Relaxed structures: SnSiGe2

Films of SnSiGe2 were cut with (010) or (110) faces. Hydrogen caps every broken bond. Indices refer to the conventional cell of the ordered crystal (Imm2). The in-plane lattice was held at the bulk's, and all atoms relaxed.

The (010) surface of SnSiGe2 (Imm2), 13.6 Å film, hydrogen-capped, relaxed in r2SCAN (VASP):
20
Lattice="4.1033 0 0 0 7.1338 0 0 0 27.5788" pbc="T T F"
H 0 2.502 6.555
H 2.052 5.831 6.911
Sn 0 2.425 8.275
Ge 2.052 5.897 8.451
Ge 2.052 1.102 9.136
Si 0 4.833 9.236
Ge 2.052 1.105 11.589
Si 0 4.836 11.611
Ge 2.052 5.925 12.393
Sn 0 2.4 12.532
Sn 2.052 5.967 15.047
Ge 0 2.359 15.186
Si 2.052 1.269 15.968
Ge 0 4.672 15.989
Si 2.052 1.266 18.342
Ge 0 4.669 18.443
Ge 0 2.33 19.128
Sn 2.052 5.992 19.303
H 0 2.264 20.668
H 2.052 6.069 21.023

The (010) surface of SnSiGe2 (Imm2), 13.6 Å film, hydrogen-capped, relaxed in PBEsol (VASP):
20
Lattice="4.098 0 0 0 7.1227 0 0 0 27.5788" pbc="T T F"
H 0 2.504 6.576
H 2.049 5.813 6.929
Sn 0 2.429 8.302
Ge 2.049 5.88 8.478
Ge 2.049 1.095 9.155
Si 0 4.824 9.262
Ge 2.049 1.102 11.6
Si 0 4.83 11.632
Ge 2.049 5.917 12.399
Sn 0 2.406 12.54
Sn 2.049 5.967 15.039
Ge 0 2.356 15.18
Si 2.049 1.268 15.947
Ge 0 4.663 15.979
Si 2.049 1.262 18.317
Ge 0 4.656 18.424
Ge 0 2.319 19.101
Sn 2.049 5.99 19.277
H 0 2.252 20.65
H 2.049 6.066 21.003
